Relaxed structures from a DFT study of S on N's site in Si2ON2 (Cmc21)

They can include metastable forms and reference structures, such as a clean host or a free molecule. Learned potentials proposed many of the starting structures, and made any amorphous part.

A periodic cell (N31O16SSi32, charge -1), relaxed in r2SCAN:
80
Lattice="8.8846 -5.5009 0 -8.8846 -5.5009 0 0 -5.5009 -9.712" pbc="T T T"
Si -2.828 -12.991 -9.676
Si -1.574 -10.219 -9.694
Si 7.347 -10.232 -9.7
Si -2.819 -7.457 -9.676
O 0.026 -15.349 -9.586
O -4.402 -12.657 -9.474
O 4.492 -12.596 -9.52
O 0.004 -9.871 -9.512
N -6.931 -11.683 -9.111
N 2.527 -14.438 -9.046
N 1.997 -11.66 -9.013
N 2.518 -8.921 -9.015
N -2.436 -14.495 -8.912
N -1.916 -11.735 -8.935
N -2.495 -8.982 -8.928
N -1.877 -6.231 -8.908
Si 1.789 -6.14 -7.365
Si -1.521 -11.869 -7.267
Si 1.678 -11.791 -7.326
Si -6.11 -9.222 -7.315
Si -2.889 -9.132 -7.255
Si 2.915 -9.025 -7.338
Si 6.069 -9.147 -7.24
Si -1.439 -6.389 -7.234
O 0.079 -12.038 -7.082
O 4.478 -9.407 -7.073
O 0.167 -6.618 -7.088
O -4.464 -9.406 -7.007
N 2.699 -12.981 -6.634
N 1.988 -10.258 -6.582
N 2.61 -7.5 -6.604
N -2.424 -13.131 -6.5
N -1.971 -10.389 -6.505
S -8.252 -9.287 -6.549
N -2.381 -7.648 -6.497
N -1.968 -4.922 -6.426
Si -1.538 -10.233 -4.852
Si 1.619 -10.134 -4.917
Si -5.969 -7.411 -4.947
Si 2.881 -7.331 -4.927
Si -2.835 -7.507 -4.843
Si 6.01 -7.443 -4.846
Si -1.658 -4.734 -4.731
Si 1.296 -4.516 -4.72
O 0.034 -9.878 -4.649
O -4.401 -7.204 -4.587
O 4.455 -7.016 -4.621
N 2.021 -11.645 -4.175
N 2.511 -8.856 -4.166
N 1.898 -6.1 -4.195
N -1.901 -11.743 -4.088
N -2.449 -9.005 -4.076
N 6.269 -8.968 -4.079
N -6.43 -8.888 -4.134
N -1.996 -6.264 -4.039
O -0.191 -4.44 -4.032
Si 2.871 -9.021 -2.493
Si -7.256 -6.307 -2.508
Si 1.566 -6.29 -2.486
Si 2.896 -3.558 -2.479
Si -2.842 -9.146 -2.415
Si -1.572 -6.386 -2.389
Si 7.358 -6.387 -2.42
Si -2.885 -3.61 -2.388
O 0.062 -12.167 -2.238
O -4.43 -9.438 -2.23
O 4.42 -9.373 -2.154
O 0.014 -6.673 -2.173
N 1.942 -10.277 -1.786
N -6.311 -7.534 -1.748
N 2.527 -7.513 -1.735
N 1.941 -4.781 -1.728
N -1.96 -10.405 -1.648
N -2.448 -7.659 -1.63
N 6.472 -7.633 -1.634
N -2.006 -4.89 -1.637
Si -7.28 -4.659 -0.108
Si 2.901 -1.919 -0.066
Si 2.911 -7.417 -0.041
Si 1.588 -4.661 -0.046

A periodic cell (N63O32SSi64, charge -3), relaxed in r2SCAN:
160
Lattice="-8.8846 0 9.712 8.8846 0 9.712 -8.8846 11.0019 0" pbc="T T T"
N -6.383 7.576 0.784
S 0.291 1.427 2.069
Si -2.85 1.87 2.425
Si -1.546 4.65 2.43
Si -6.022 7.436 2.456
Si -7.533 10.199 2.626
O -4.442 7.067 2.67
O -9.024 9.438 2.65
N -2.442 3.384 3.183
N -6.93 6.172 3.211
N -6.393 8.9 3.21
N -2.127 0.553 3.253
Si 1.669 0.708 4.381
Si -1.501 0.772 4.832
Si -2.816 3.528 4.855
Si -5.99 3.567 4.897
Si -7.295 6.331 4.881
Si -1.565 6.306 4.851
Si -11.769 9.081 4.857
Si -6.002 9.078 4.853
O 0.081 1.046 4.951
O -4.397 3.844 5.096
O -8.879 6.626 5.119
O -4.406 9.329 5.094
N -2.391 2.045 5.622
N 2.428 2.103 5.557
N -6.901 4.825 5.643
N -1.927 4.8 5.612
N -2.483 7.539 5.614
N -6.386 7.568 5.638
N -10.807 10.284 5.627
N -6.8 10.37 5.606
N -6.384 2.078 5.672
Si 2.784 1.95 7.199
Si -7.265 10.226 7.222
Si -2.806 1.908 7.279
Si -7.276 4.676 7.32
Si -1.556 4.665 7.286
Si 1.589 4.705 7.29
Si -11.755 7.419 7.291
Si -6.014 7.449 7.301
Si -2.865 7.403 7.284
Si -10.415 10.15 7.286
Si -1.591 10.178 7.28
Si -5.984 1.906 7.368
O -4.38 1.638 7.492
O 4.363 1.669 7.487
O -8.863 4.365 7.534
O 0.016 4.381 7.527
O -4.44 7.093 7.532
O -8.837 9.836 7.489
N 6.727 0.601 8.029
N 1.916 0.714 8.044
N 2.468 3.449 8.047
N -10.839 6.161 8.041
N -1.95 6.161 8.049
N -2.469 8.893 8.033
N -6.37 8.966 8.045
N -1.908 0.657 8.052
N -2.44 3.412 8.052
N -6.338 3.457 8.072
N -6.936 6.207 8.059
N 1.953 6.2 8.07
N -11.354 8.918 8.056
N -6.786 0.656 8.168
O -8.917 1.218 9.187
Si -1.574 0.817 9.729
Si 1.574 0.846 9.711
Si 7.346 0.838 9.654
Si 6.019 3.545 9.709
Si -2.843 3.582 9.717
Si 2.867 3.585 9.706
Si -10.459 6.31 9.714
Si -7.304 6.347 9.729
Si -1.562 6.324 9.72
Si 1.588 6.346 9.742
Si -11.774 9.07 9.721
Si -6.005 9.109 9.711
Si -2.845 9.081 9.702
Si -5.95 3.59 9.758
Si -14.955 9.148 9.809
Si -7.426 0.932 9.928
O 4.446 3.906 9.939
O -4.382 4.028 9.935
O -0.003 1.141 9.998
O -8.89 6.656 9.957
O 0.007 6.66 9.956
O -13.339 9.404 9.973
O -4.423 9.402 9.951
N -1.913 10.321 10.437
N 6.364 2.034 10.452
N -6.203 2.093 10.482
N -2.504 2.064 10.472
N 2.479 2.091 10.485
N -10.817 4.793 10.467
N -1.889 4.805 10.475
N 1.956 4.827 10.491
N -6.91 4.856 10.481
N -11.393 7.55 10.465
N -6.405 7.615 10.483
N -2.503 7.557 10.467
N -10.825 10.302 10.474
N -6.912 10.353 10.488
N -15.878 10.348 10.611
Si -11.762 7.399 12.14
Si -2.89 7.408 12.142
Si -1.587 10.125 12.125
Si -10.445 10.166 12.144
Si -2.898 1.917 12.153
Si 2.865 1.943 12.156
Si -7.273 4.736 12.159
Si -1.557 4.665 12.154
Si 1.588 4.677 12.166
Si -6.016 7.465 12.156
Si -7.288 10.203 12.162
Si -6.097 1.946 12.279
O -4.442 1.628 12.444
O 4.436 1.646 12.366
O 0.015 4.343 12.41
O -8.855 4.48 12.426
O -4.461 7.049 12.362
O -8.863 9.854 12.381
N -1.932 0.675 12.889
N 1.946 0.707 12.931
N -2.48 3.427 12.903
N 2.502 3.438 12.933
N -6.279 3.594 12.896
N -10.849 6.156 12.898
N -1.945 6.175 12.901
N -6.966 6.27 12.913
N -11.352 8.904 12.89
N -2.615 8.921 12.885
N -6.347 8.98 12.927
Si -1.576 0.82 14.568
Si 1.577 0.849 14.617
Si -6.016 3.595 14.583
Si -2.88 3.571 14.573
Si -1.569 6.318 14.576
Si -7.305 6.366 14.589
Si -11.728 9.048 14.563
Si -6.02 9.117 14.62
O -0.007 1.17 14.818
O -8.889 6.666 14.823
O -4.428 3.937 14.861
O -4.446 9.415 14.891
N -2.519 2.051 15.314
N -1.923 4.8 15.325
N -6.914 4.875 15.344
N -2.508 7.554 15.326
N -10.804 10.295 15.301
N -6.405 7.612 15.368
N -6.941 10.351 15.377
Si -2.942 1.899 16.981
Si -1.56 4.646 16.999
Si -6.032 7.47 17.048
Si -7.293 10.247 17.087
O -8.891 9.926 17.233
O -4.449 7.137 17.262
N -2.489 3.401 17.745
N -6.428 8.947 17.827

A periodic cell (N31O16SSi32, charge -3), relaxed in r2SCAN:
80
Lattice="8.8846 -5.5009 0 -8.8846 -5.5009 0 0 -5.5009 -9.712" pbc="T T T"
Si 2.923 -12.929 -9.695
Si -7.282 -10.196 -9.708
Si 1.589 -10.172 -9.679
Si 2.806 -7.387 -9.668
O 0.011 -15.341 -9.6
O -4.458 -12.662 -9.517
O 4.503 -12.602 -9.479
O -0.006 -9.921 -9.461
N -2.498 -14.488 -8.981
N 2.52 -14.422 -9.021
N -1.971 -11.737 -8.973
N 6.991 -11.733 -8.992
N -2.493 -8.991 -8.984
N 2.03 -11.664 -8.945
N -6.923 -11.636 -8.879
N 2.418 -8.889 -8.916
Si -1.565 -11.86 -7.309
Si 1.649 -11.81 -7.281
Si -6.11 -9.216 -7.329
Si -2.898 -9.129 -7.305
Si 5.994 -9.14 -7.294
Si 2.818 -8.967 -7.25
Si -1.568 -6.345 -7.286
O 0.037 -11.941 -7.142
O -4.463 -9.437 -7.079
O 4.397 -9.292 -7.114
O 0.022 -6.511 -7.077
Si 1.638 -5.948 -6.929
N -2.469 -13.113 -6.563
N 2.567 -13.072 -6.584
N -2.448 -7.653 -6.557
N 6.679 -10.473 -6.5
N -1.989 -10.375 -6.538
N 2.005 -10.3 -6.505
N 2.507 -7.487 -6.451
S -8.768 -9.03 -6.115
Si -1.563 -10.209 -4.883
Si -6.037 -7.54 -4.891
Si -2.864 -7.451 -4.89
Si 6.095 -7.501 -4.877
Si -1.341 -4.663 -4.896
Si 1.612 -10.21 -4.845
Si 2.923 -7.445 -4.794
Si 1.402 -4.872 -4.822
O 0.019 -9.888 -4.645
O -4.451 -7.209 -4.632
O 4.528 -7.227 -4.593
N -1.908 -11.721 -4.125
N 1.968 -11.741 -4.117
N -6.413 -9.034 -4.122
N -2.487 -8.981 -4.124
N 2.525 -8.985 -4.072
N 6.506 -8.97 -4.104
N -1.946 -6.238 -4.141
N 2.143 -6.244 -3.921
O 0.008 -4.839 -3.847
Si -2.871 -9.101 -2.456
Si -1.484 -6.366 -2.494
Si 7.325 -6.358 -2.452
Si -2.799 -3.635 -2.466
Si 2.847 -3.627 -2.45
Si 2.915 -9.106 -2.405
Si -7.28 -6.36 -2.44
Si 1.603 -6.372 -2.358
O 0.017 -12.134 -2.197
O -4.445 -9.408 -2.197
O 4.501 -9.429 -2.216
O 0.042 -6.807 -2.075
N -1.975 -10.366 -1.697
N 2.003 -10.366 -1.679
N -6.415 -7.612 -1.66
N -2.47 -7.604 -1.703
N 6.439 -7.622 -1.689
N -1.922 -4.886 -1.682
N 2.554 -7.611 -1.631
N 1.969 -4.848 -1.613
Si -2.882 -7.477 -0.037
Si -1.574 -4.741 -0.02
Si 7.329 -4.712 -0.028
Si -2.822 -1.967 -0.018

A periodic cell (N31O16SSi32, charge -2, atomic moments summing to 0.5 μB), relaxed in r2SCAN:
80
Lattice="8.8846 -5.5009 0 -8.8846 -5.5009 0 0 -5.5009 -9.712" pbc="T T T"
Si -2.867 -12.994 -9.694
Si 2.97 -12.886 -9.679
Si -1.581 -10.232 -9.679
Si 1.577 -10.158 -9.664
Si -7.345 -10.083 -9.561
Si 2.827 -7.375 -9.635
O -4.438 -12.652 -9.471
O 4.545 -12.482 -9.494
O -0.015 -9.894 -9.408
N 2.686 -14.388 -8.973
N -1.837 -6.232 -8.959
N -2.472 -14.506 -8.943
N -1.941 -11.75 -8.935
N 2.01 -11.651 -8.917
N -2.538 -8.991 -8.945
N 2.461 -8.9 -8.904
N -6.934 -11.636 -8.816
S -8.387 -9.554 -7.507
Si -1.552 -11.869 -7.266
Si -2.984 -9.153 -7.271
Si 6.044 -9.168 -7.269
Si -1.585 -6.446 -7.264
Si 1.625 -11.762 -7.244
Si -6.169 -9.054 -7.191
Si 2.866 -9.016 -7.238
O 4.448 -9.378 -7.057
Si 1.421 -6.226 -7.099
O 0.036 -12.022 -7.006
O -4.543 -9.475 -7.003
O -0.077 -6.967 -6.972
N -2.391 -13.172 -6.518
N 2.566 -12.954 -6.485
N -2.023 -10.382 -6.516
N 1.962 -10.26 -6.472
N -2.601 -7.641 -6.526
N 2.521 -7.532 -6.467
N -2.043 -4.968 -6.472
Si 1.751 -4.776 -5.063
Si -1.599 -10.214 -4.857
Si 6.117 -7.532 -4.851
Si -1.472 -4.795 -4.856
Si 1.567 -10.141 -4.804
Si -2.909 -7.47 -4.84
Si -6.037 -7.403 -4.797
Si 2.936 -7.447 -4.813
O 0.115 -4.567 -4.678
O -0.031 -9.845 -4.622
O 4.545 -7.283 -4.601
O -4.451 -7.098 -4.512
N -1.909 -11.743 -4.112
N -2.554 -9 -4.096
N 6.559 -9.011 -4.078
N -6.463 -8.898 -4.074
N -1.919 -6.279 -4.078
N 1.956 -11.637 -4.037
N 2.474 -8.919 -4.02
N 2.176 -6.148 -4.021
Si -2.946 -9.13 -2.425
Si 2.925 -9.078 -2.354
Si -1.516 -6.422 -2.415
Si 7.308 -6.356 -2.431
Si 1.654 -6.313 -2.413
Si -2.774 -3.648 -2.428
Si 2.773 -3.536 -2.41
O 4.525 -9.386 -2.253
Si -7.283 -6.247 -2.349
O 0.007 -12.028 -2.175
O -4.526 -9.323 -2.174
O 0.072 -6.705 -2.234
N -2.168 -10.442 -1.671
N 6.503 -7.663 -1.656
N 2.119 -10.335 -1.551
N -2.449 -7.654 -1.648
N -6.468 -7.554 -1.595
N 2.579 -7.538 -1.633
N -1.911 -4.915 -1.645
N 1.913 -4.8 -1.623
O -0.025 -9.826 -0.394
Si 7.325 -4.715 -0.065
Si -2.804 -1.953 0

A periodic cell (N31O16SSi32, charge -2, atomic moments summing to 0.4 μB), relaxed in r2SCAN:
80
Lattice="8.8846 -5.5009 0 -8.8846 -5.5009 0 0 -5.5009 -9.712" pbc="T T T"
Si -2.932 -12.916 -9.7
Si -7.269 -10.216 -9.663
Si -1.591 -10.154 -9.706
Si 1.569 -10.246 -9.67
Si 7.345 -10.123 -9.701
Si 2.776 -7.466 -9.666
O 4.457 -12.466 -9.644
O 0.035 -15.284 -9.509
O -4.51 -12.704 -9.495
O -0.009 -9.943 -9.447
N 2.642 -14.471 -9.064
N -2.056 -11.638 -8.954
N -2.412 -8.843 -8.986
N -2.484 -14.399 -8.932
N 1.935 -11.766 -8.934
N -6.957 -11.708 -8.912
N 6.956 -11.622 -8.935
N 2.439 -8.987 -8.915
Si -5.817 -9.118 -7.387
Si 1.511 -11.94 -7.27
Si -1.679 -11.771 -7.282
Si 5.961 -9.047 -7.266
Si -2.783 -8.875 -7.311
O -4.315 -8.379 -7.298
Si -1.445 -6.217 -7.262
Si 2.773 -9.098 -7.23
O -0.102 -12.097 -7.084
O 4.387 -9.371 -7.056
O 0.119 -6.333 -7.094
Si 1.782 -6.004 -7.069
S -4.942 -10.922 -6.772
N 2.275 -13.264 -6.506
N -2.565 -13.031 -6.505
N 1.95 -10.443 -6.506
N 6.889 -10.261 -6.493
N -2.004 -10.234 -6.545
N 2.306 -7.676 -6.43
N -2.17 -7.521 -6.431
Si 1.532 -4.878 -4.959
Si -1.616 -10.14 -4.871
Si -6.078 -7.575 -4.89
Si -2.861 -7.395 -4.871
Si 1.558 -10.288 -4.843
Si 2.777 -7.536 -4.805
Si 5.939 -7.413 -4.831
O -4.479 -7.184 -4.75
Si -1.591 -4.648 -4.829
O -0.023 -9.944 -4.624
O -0.019 -4.418 -4.563
O 4.367 -7.279 -4.49
N 1.935 -11.8 -4.09
N -2.048 -11.632 -4.105
N -6.424 -9.077 -4.111
N 2.454 -9.061 -4.057
N -2.49 -8.892 -4.077
N 6.412 -8.892 -4.073
N 1.898 -6.303 -4.01
N -2.048 -6.128 -4.048
Si 2.842 -9.151 -2.397
Si -2.905 -9.06 -2.42
Si -7.323 -6.394 -2.418
Si 1.521 -6.394 -2.382
Si -1.629 -6.304 -2.403
Si 7.282 -6.286 -2.448
Si 2.817 -3.66 -2.437
Si -2.879 -3.541 -2.416
O -0.038 -12.135 -2.232
O -4.47 -9.42 -2.191
O 4.441 -9.394 -2.171
O -0.07 -6.664 -2.134
N -1.955 -10.284 -1.662
N 2.434 -7.643 -1.667
N -2.557 -7.548 -1.658
N 6.397 -7.534 -1.683
N -1.964 -4.787 -1.656
N 1.959 -10.409 -1.649
N -6.47 -7.665 -1.647
N 1.939 -4.899 -1.626
Si 2.905 -7.443 -0.035
Si -2.853 -1.843 -0.014

A periodic cell (N31O16SSi32, atomic moments summing to 0.5 μB), relaxed in r2SCAN:
80
Lattice="8.8846 -5.5009 0 -8.8846 -5.5009 0 0 -5.5009 -9.712" pbc="T T T"
Si -2.888 -12.915 -9.705
Si -1.608 -10.167 -9.684
O -0.043 -15.364 -9.496
O -4.47 -12.598 -9.516
O 4.389 -12.622 -9.49
O -0.032 -9.835 -9.458
N 2.43 -14.43 -8.972
N -7.016 -11.69 -9.006
N 1.912 -11.669 -8.964
N 6.814 -11.645 -8.95
N 2.508 -8.954 -9.006
N -2.465 -14.392 -8.934
N -1.988 -11.672 -8.923
N -2.546 -8.926 -8.94
Si 3.053 -9.243 -7.408
Si -1.607 -11.823 -7.253
Si 1.555 -11.8 -7.287
Si -6.104 -9.088 -7.298
Si -2.961 -9.096 -7.272
Si 6.064 -9.116 -7.268
Si 1.407 -6.378 -7.316
Si -1.717 -6.339 -7.285
O 4.565 -9.786 -7.229
O -4.534 -9.461 -7.054
O -0.171 -6.707 -7.125
O -0.018 -12.079 -7.014
S 3.501 -7.277 -6.706
N -7.095 -10.296 -6.579
N 1.984 -10.272 -6.55
N -2.465 -13.111 -6.464
N 2.478 -13.05 -6.546
N -2.011 -10.319 -6.505
N 6.976 -10.326 -6.494
N -2.641 -7.572 -6.522
Si -1.55 -10.154 -4.852
Si 1.595 -10.12 -4.877
Si -6.058 -7.417 -4.866
Si 1.556 -4.697 -4.886
Si -2.931 -7.439 -4.836
Si 6.107 -7.438 -4.769
Si -1.563 -4.717 -4.827
O 0.022 -9.755 -4.674
Si 3.083 -7.374 -4.66
O -4.494 -7.106 -4.554
O 0 -4.437 -4.518
O 4.609 -7.066 -4.186
N -1.816 -11.686 -4.097
N 1.904 -11.655 -4.127
N 6.428 -8.967 -4.063
N -6.423 -8.936 -4.133
N -2.517 -8.947 -4.094
N 2.56 -8.917 -4.104
N -1.99 -6.211 -4.088
N 2.001 -6.183 -4.099
Si 2.838 -3.578 -2.456
Si -2.901 -9.089 -2.426
Si 2.873 -9.081 -2.41
Si -7.326 -6.317 -2.445
Si -1.602 -6.346 -2.42
Si 1.546 -6.325 -2.441
Si 7.325 -6.324 -2.403
Si -2.867 -3.59 -2.401
O -4.477 -9.411 -2.201
O -0.021 -6.667 -2.217
O 0.003 -12.143 -2.123
O 4.441 -9.4 -2.147
N -1.982 -10.324 -1.669
N 1.925 -10.309 -1.697
N -6.402 -7.566 -1.706
N -2.513 -7.586 -1.662
N 2.466 -7.567 -1.682
N 6.4 -7.578 -1.659
N 1.901 -4.813 -1.694
N -1.966 -4.843 -1.644
Si 2.819 -7.427 -0.006
Si -7.358 -4.68 -0.026
Si 1.531 -4.668 -0.025
Si 7.266 -4.665 0
Si -2.92 -1.92 -0.004
Si 2.832 -1.909 -0.027

A periodic cell (N31O16SSi32, charge +1), relaxed in HSE06:
80
Lattice="8.8846 -5.5009 0 -8.8846 -5.5009 0 0 -5.5009 -9.712" pbc="T T T"
Si -2.817 -12.944 -9.685
Si -1.559 -10.183 -9.701
Si 7.342 -10.195 -9.698
Si -2.851 -7.436 -9.705
O 0.036 -15.376 -9.468
O -4.39 -12.605 -9.45
O 4.467 -12.578 -9.471
O 0.011 -9.819 -9.48
N 2.563 -14.398 -9.049
N -6.922 -11.703 -9.015
N 1.97 -11.651 -8.988
N 2.527 -8.91 -8.966
N -2.441 -14.45 -8.927
N -1.894 -11.697 -8.937
N 6.929 -11.689 -8.935
N -2.494 -8.948 -8.935
Si -5.869 -8.898 -7.416
Si 1.448 -6.581 -7.437
Si -1.52 -11.857 -7.267
Si 1.613 -11.777 -7.311
Si -2.846 -9.13 -7.266
Si 2.936 -9.08 -7.299
Si 6.082 -9.106 -7.258
Si -1.621 -6.399 -7.27
O -0.084 -6.955 -7.142
O 0.063 -12.163 -7.027
O -4.44 -9.497 -7.033
O 4.497 -9.408 -7.028
S -7.526 -10.054 -6.702
N 2.633 -12.969 -6.57
N 2.522 -7.552 -6.555
N -2.432 -13.104 -6.502
N -1.92 -10.355 -6.507
N 1.961 -10.277 -6.547
N -2.569 -7.607 -6.505
N -1.876 -4.867 -6.486
Si 1.587 -10.151 -4.871
Si -5.984 -7.392 -4.86
Si 2.875 -7.39 -4.87
Si -1.549 -10.203 -4.833
Si -2.872 -7.468 -4.818
Si 6.011 -7.429 -4.846
Si -1.633 -4.701 -4.781
O 4.44 -7.04 -4.659
O 0.018 -9.851 -4.61
Si 1.442 -4.614 -4.591
O -4.429 -7.132 -4.534
O -0.11 -4.328 -4.295
N -1.922 -11.715 -4.084
N 1.961 -11.665 -4.126
N -2.481 -8.971 -4.079
N 6.297 -8.957 -4.092
N -6.387 -8.899 -4.088
N 2.515 -8.903 -4.123
N -1.952 -6.227 -4.07
N 1.922 -6.168 -4.098
Si 2.881 -9.066 -2.451
Si -2.835 -9.115 -2.404
Si -1.569 -6.354 -2.398
Si 7.343 -6.362 -2.415
Si -7.291 -6.324 -2.449
Si 1.568 -6.324 -2.412
Si -2.883 -3.598 -2.402
Si 2.921 -3.563 -2.417
O 0.035 -12.184 -2.187
O -4.413 -9.433 -2.175
O 0.009 -6.651 -2.154
O 4.432 -9.401 -2.144
N -1.915 -10.357 -1.653
N 1.947 -10.306 -1.708
N 6.419 -7.599 -1.656
N -6.324 -7.547 -1.698
N 2.529 -7.543 -1.714
N -1.964 -4.847 -1.653
N 1.951 -4.795 -1.694
N -2.461 -7.612 -1.644
Si 2.905 -7.366 -0.062
Si -7.283 -4.666 -0.041
Si 1.578 -4.638 -0.017
Si 2.94 -1.92 -0.036

A periodic cell (N31O16SSi32, net moment 1 μB), relaxed in HSE06:
80
Lattice="8.8846 -5.5009 0 -8.8846 -5.5009 0 0 -5.5009 -9.712" pbc="T T T"
Si -2.833 -12.917 -9.685
Si 7.33 -10.163 -9.705
O 0.027 -15.354 -9.517
O -4.409 -12.592 -9.463
O 4.486 -12.618 -9.501
O 0.053 -9.877 -9.495
N 2.57 -14.437 -9.004
N -6.946 -11.703 -9.001
N 2.016 -11.677 -8.969
N 2.528 -8.918 -8.962
N -2.452 -14.42 -8.921
N -1.901 -11.674 -8.939
N 6.903 -11.639 -8.933
N -2.368 -8.892 -8.949
Si 1.392 -6.495 -7.406
Si -1.484 -11.845 -7.273
Si 1.66 -11.839 -7.297
Si -5.851 -9.126 -7.315
Si -2.728 -9.089 -7.286
Si 2.889 -9.051 -7.286
Si 6.05 -9.073 -7.253
Si -1.62 -6.364 -7.27
O -0.122 -7.028 -7.232
O 0.089 -12.204 -7.058
O -4.274 -9.449 -7.13
O 4.462 -9.323 -7.018
S 0.934 -4.524 -6.712
N 2.646 -13.049 -6.576
N -2.429 -13.072 -6.504
N 6.908 -10.362 -6.463
N -1.807 -10.323 -6.521
N 1.97 -10.303 -6.544
N -2.529 -7.576 -6.495
N 2.456 -7.527 -6.546
Si 1.617 -10.168 -4.865
Si -5.999 -7.447 -4.884
Si 2.849 -7.372 -4.875
Si 5.993 -7.403 -4.853
Si -1.512 -10.189 -4.836
Si -2.879 -7.468 -4.828
Si -1.663 -4.688 -4.769
O 4.421 -7.012 -4.679
Si 1.363 -4.627 -4.657
O 0.052 -9.862 -4.561
O -4.442 -7.194 -4.524
O -0.163 -4.325 -4.193
N -1.928 -11.696 -4.094
N 1.986 -11.684 -4.128
N -2.448 -8.958 -4.085
N -6.447 -8.93 -4.097
N 2.535 -8.904 -4.124
N 6.264 -8.934 -4.096
N -1.991 -6.214 -4.063
N 1.886 -6.167 -4.1
Si -7.28 -6.328 -2.453
Si -2.842 -9.096 -2.42
Si 2.882 -9.068 -2.443
Si -1.575 -6.34 -2.403
Si 1.569 -6.332 -2.409
Si 7.343 -6.338 -2.426
Si -2.882 -3.575 -2.403
Si 2.896 -3.575 -2.44
O 0.034 -12.155 -2.205
O -4.422 -9.411 -2.221
O 0 -6.646 -2.151
O 4.439 -9.386 -2.128
N -1.933 -10.338 -1.66
N 1.963 -10.319 -1.701
N -6.347 -7.566 -1.69
N 2.514 -7.561 -1.694
N 6.429 -7.577 -1.669
N -1.961 -4.83 -1.658
N 1.98 -4.819 -1.681
N -2.471 -7.596 -1.644
Si 2.916 -7.429 -0.024
Si -7.275 -4.66 -0.023
Si -1.522 -4.67 -0.004
Si 1.624 -4.677 -0.006
Si -2.824 -1.914 -0.001
Si 2.912 -1.917 -0.023

A periodic cell (N31O16SSi32, charge -1), relaxed in HSE06:
80
Lattice="8.8846 -5.5009 0 -8.8846 -5.5009 0 0 -5.5009 -9.712" pbc="T T T"
Si -2.931 -12.909 -9.695
O 4.429 -12.536 -9.661
Si -7.291 -10.221 -9.682
Si 1.573 -10.24 -9.684
Si 7.322 -10.128 -9.695
Si 2.787 -7.46 -9.667
O 0.019 -15.315 -9.489
O -4.51 -12.68 -9.477
O 0.002 -9.947 -9.455
N 2.561 -14.454 -9.001
N -2.369 -8.838 -8.982
N -2.486 -14.391 -8.925
N 1.932 -11.755 -8.935
N -6.964 -11.697 -8.898
N -2.046 -11.636 -8.95
N 6.909 -11.617 -8.919
N 2.447 -8.983 -8.918
Si -5.675 -8.945 -7.41
Si 1.498 -11.936 -7.279
Si -1.678 -11.781 -7.28
Si 5.969 -9.05 -7.264
Si -2.687 -8.866 -7.307
O -4.208 -8.295 -7.331
Si -1.464 -6.221 -7.261
Si 2.8 -9.138 -7.244
O -0.102 -12.122 -7.07
O 0.105 -6.402 -7.142
Si 1.742 -6.185 -7.089
O 4.401 -9.4 -7.048
S -5.091 -10.795 -6.783
N 2.298 -13.263 -6.51
N -2.583 -13.027 -6.507
N 1.948 -10.452 -6.509
N -2.013 -10.252 -6.529
N 6.911 -10.26 -6.492
N 2.346 -7.708 -6.428
N -2.114 -7.534 -6.392
Si 1.5 -4.847 -4.973
Si -1.607 -10.144 -4.855
Si -6.07 -7.568 -4.873
Si -2.85 -7.404 -4.853
Si 1.56 -10.287 -4.844
Si 2.802 -7.537 -4.793
Si 5.949 -7.408 -4.828
O -4.472 -7.209 -4.767
Si -1.611 -4.648 -4.817
O -0.014 -9.939 -4.625
O 4.377 -7.226 -4.513
O -0.038 -4.417 -4.545
N 1.938 -11.794 -4.088
N -2.032 -11.638 -4.097
N -6.442 -9.068 -4.117
N 2.472 -9.062 -4.064
N -2.483 -8.897 -4.064
N 6.387 -8.892 -4.071
N 1.89 -6.292 -4.056
N -2.07 -6.12 -4.038
Si 2.845 -9.153 -2.401
Si -2.907 -9.063 -2.41
Si -7.328 -6.401 -2.415
Si 1.508 -6.388 -2.414
Si -1.639 -6.307 -2.4
Si 7.283 -6.29 -2.437
Si 2.815 -3.662 -2.442
Si -2.883 -3.543 -2.409
O -0.036 -12.13 -2.222
O -4.476 -9.414 -2.202
O 4.435 -9.381 -2.151
O -0.075 -6.659 -2.163
N -1.963 -10.291 -1.652
N 2.399 -7.652 -1.679
N -2.561 -7.551 -1.651
N 6.396 -7.537 -1.678
N -1.968 -4.79 -1.655
N 1.968 -10.414 -1.646
N -6.471 -7.667 -1.64
N 1.945 -4.908 -1.637
Si 2.862 -7.441 -0.052
Si -1.576 -4.658 -0.001
Si -2.865 -1.854 -0.013
